Relaxed structures: Cu4InGa3O8

Biaxial strain was applied to Cu4InGa3O8 in the (0001) plane. Positive strain is tensile. The atoms and the rest of the lattice relaxed, so that the only stress is the imposed one.

Cu4InGa3O8 (P-3m1), relaxed in PBE (VASP):
{"group": "P-3m1", "cell": {"a": 3.103, "c": 23.276}, "sites": [["Cu", "2d", "1/3", "2/3", 0.1315], ["Cu", "2d", "1/3", "2/3", 0.6229], ["Ga", "1b", 0, 0, 0.5], ["Ga", "2c", 0, 0, 0.2543], ["In", "1a", 0, 0, 0], ["O", "2d", "1/3", "2/3", 0.0514], ["O", "2d", "1/3", "2/3", 0.2117], ["O", "2d", "1/3", "2/3", 0.5426], ["O", "2d", "1/3", "2/3", 0.7031]]}

Cu4InGa3O8 (P-3m1), -3% biaxial strain in the (0001) plane, relaxed in PBE (VASP):
{"group": "P-3m1", "cell": {"a": 3.01, "c": 23.598}, "sites": [["Cu", "2d", "1/3", "2/3", 0.1318], ["Cu", "2d", "1/3", "2/3", 0.6227], ["Ga", "1b", 0, 0, 0.5], ["Ga", "2c", 0, 0, 0.2545], ["In", "1a", 0, 0, 0], ["O", "2d", "1/3", "2/3", 0.0528], ["O", "2d", "1/3", "2/3", 0.2112], ["O", "2d", "1/3", "2/3", 0.5433], ["O", "2d", "1/3", "2/3", 0.7021]]}

Cu4InGa3O8 (P-3m1), -1.5% biaxial strain in the (0001) plane, relaxed in PBE (VASP):
{"group": "P-3m1", "cell": {"a": 3.057, "c": 23.437}, "sites": [["Cu", "2d", "1/3", "2/3", 0.1316], ["Cu", "2d", "1/3", "2/3", 0.6228], ["Ga", "1b", 0, 0, 0.5], ["Ga", "2c", 0, 0, 0.2544], ["In", "1a", 0, 0, 0], ["O", "2d", "1/3", "2/3", 0.0521], ["O", "2d", "1/3", "2/3", 0.2115], ["O", "2d", "1/3", "2/3", 0.543], ["O", "2d", "1/3", "2/3", 0.7026]]}

Cu4InGa3O8 (P-3m1), +1.5% biaxial strain in the (0001) plane, relaxed in PBE (VASP):
{"group": "P-3m1", "cell": {"a": 3.15, "c": 23.115}, "sites": [["Cu", "2d", "1/3", "2/3", 0.1313], ["Cu", "2d", "1/3", "2/3", 0.6229], ["Ga", "1b", 0, 0, 0.5], ["Ga", "2c", 0, 0, 0.2541], ["In", "1a", 0, 0, 0], ["O", "2d", "1/3", "2/3", 0.0507], ["O", "2d", "1/3", "2/3", 0.2119], ["O", "2d", "1/3", "2/3", 0.5422], ["O", "2d", "1/3", "2/3", 0.7036]]}

Cu4InGa3O8 (P-3m1), +3% biaxial strain in the (0001) plane, relaxed in PBE (VASP):
{"group": "P-3m1", "cell": {"a": 3.196, "c": 22.954}, "sites": [["Cu", "2d", "1/3", "2/3", 0.1311], ["Cu", "2d", "1/3", "2/3", 0.623], ["Ga", "1b", 0, 0, 0.5], ["Ga", "2c", 0, 0, 0.254], ["In", "1a", 0, 0, 0], ["O", "2d", "1/3", "2/3", 0.05], ["O", "2d", "1/3", "2/3", 0.2122], ["O", "2d", "1/3", "2/3", 0.5419], ["O", "2d", "1/3", "2/3", 0.7041]]}

Cu4InGa3O8 (P-3m1), +3% biaxial strain in the (0001) plane, other dimensions held, relaxed in PBE (VASP):
{"group": "P-3m1", "cell": {"a": 3.196, "c": 23.277}, "sites": [["Cu", "2d", "1/3", "2/3", 0.131], ["Cu", "2d", "1/3", "2/3", 0.623], ["Ga", "1b", 0, 0, 0.5], ["Ga", "2c", 0, 0, 0.254], ["In", "1a", 0, 0, 0], ["O", "2d", "1/3", "2/3", 0.0502], ["O", "2d", "1/3", "2/3", 0.2119], ["O", "2d", "1/3", "2/3", 0.5421], ["O", "2d", "1/3", "2/3", 0.7039]]}
